Relaxed structures: GaAlSb2

In GaAlSb2, every Ga atom was replaced by B or In. Each began in the structure of GaAlSb2, and the atoms and the lattice relaxed within its symmetry.

GaAlSb2 (R3m), relaxed in PBEsol (VASP):
{"group": "R3m", "cell": {"a": 4.344, "c": 21.281}, "sites": [["Al", "3a", 0, 0, 0.5001], ["Ga", "3a", 0, 0, 0], ["Sb", "3a", 0, 0, 0.3745], ["Sb", "3a", 0, 0, 0.8754]]}

BAlSb2 (R3m), relaxed in PBEsol (VASP):
{"group": "R3m", "cell": {"a": 4.001, "c": 20.298}, "sites": [["Al", "3a", 0, 0, 0.5019], ["B", "3a", 0, 0, 0.001], ["Sb", "3a", 0, 0, 0.1135], ["Sb", "3a", 0, 0, 0.6336]]}

BAlSb2 (R3m), relaxed in LDA (Quantum ESPRESSO):
{"group": "R3m", "cell": {"a": 3.963, "c": 20.091}, "sites": [["Al", "3a", 0, 0, 0.5018], ["B", "3a", 0, 0, 0.0011], ["Sb", "3a", 0, 0, 0.1136], ["Sb", "3a", 0, 0, 0.6334]]}

InAlSb2 (R3m), relaxed in PBEsol (VASP):
{"group": "R3m", "cell": {"a": 4.484, "c": 21.966}, "sites": [["Al", "3a", 0, 0, 0.4995], ["In", "3a", 0, 0, 0.0006], ["Sb", "3a", 0, 0, 0.129], ["Sb", "3a", 0, 0, 0.6208]]}

InAlSb2 (R3m), held on the lattice of GaAlSb2, relaxed in PBEsol (VASP):
{"group": "R3m", "cell": {"a": 4.344, "c": 21.275}, "sites": [["Al", "3a", 0, 0, 0.5011], ["In", "3a", 0, 0, 0.9988], ["Sb", "3a", 0, 0, 0.3796], ["Sb", "3a", 0, 0, 0.8705]]}

InAlSb2 (R3m), held on the lattice of GaAlSb2, relaxed in LDA (Quantum ESPRESSO):
{"group": "R3m", "cell": {"a": 4.299, "c": 21.048}, "sites": [["Al", "3a", 0, 0, 0.5011], ["In", "3a", 0, 0, 0.9988], ["Sb", "3a", 0, 0, 0.3797], ["Sb", "3a", 0, 0, 0.8704]]}
